Relaxed structures: PbBrI

Sheets with different numbers of (0001) layers were taken from layered PbBrI, stacked as in the bulk. Each sheet stands free in vacuum, and its atoms and in-plane lattice relaxed.

PbBrI (R3m), relaxed in LDA (CP2K):
{"group": "R3m", "cell": {"a": 4.366, "c": 19.553}, "sites": [["Br", "3a", 0, 0, 0.2453], ["I", "3a", 0, 0, 0.7593], ["Pb", "3a", 0, 0, 0.9954]]}

A sheet of PbBrI (R3m), 1 layer, relaxed in LDA (CP2K):
3
Lattice="4.3452 0 0 -2.1726 3.763 0 0 0 16.5735" pbc="T T F"
Br 0 2.509 6.512
Pb 0 0 8.135
I 2.173 1.254 10.063

A sheet of PbBrI (R3m), 2 layers, relaxed in LDA (CP2K):
6
Lattice="4.358 0 0 -2.179 3.7741 0 0 0 23.2628" pbc="T T F"
Br 0 2.516 6.6
Pb 0 0 8.216
I 2.179 1.258 10.136
Br 0 0 13.128
Pb 2.179 1.258 14.744
I 0 2.516 16.665

A sheet of PbBrI (R3m), 3 layers, relaxed in LDA (CP2K):
9
Lattice="4.3625 0 0 -2.1813 3.7781 0 0 0 29.9521" pbc="T T F"
Br 0 2.519 6.69
Pb 0 0 8.303
I 2.181 1.259 10.222
Br 0 0 13.211
Pb 2.181 1.259 14.825
I 0 2.519 16.743
Br 2.181 1.259 19.732
Pb 0 2.519 21.345
I 0 0 23.263
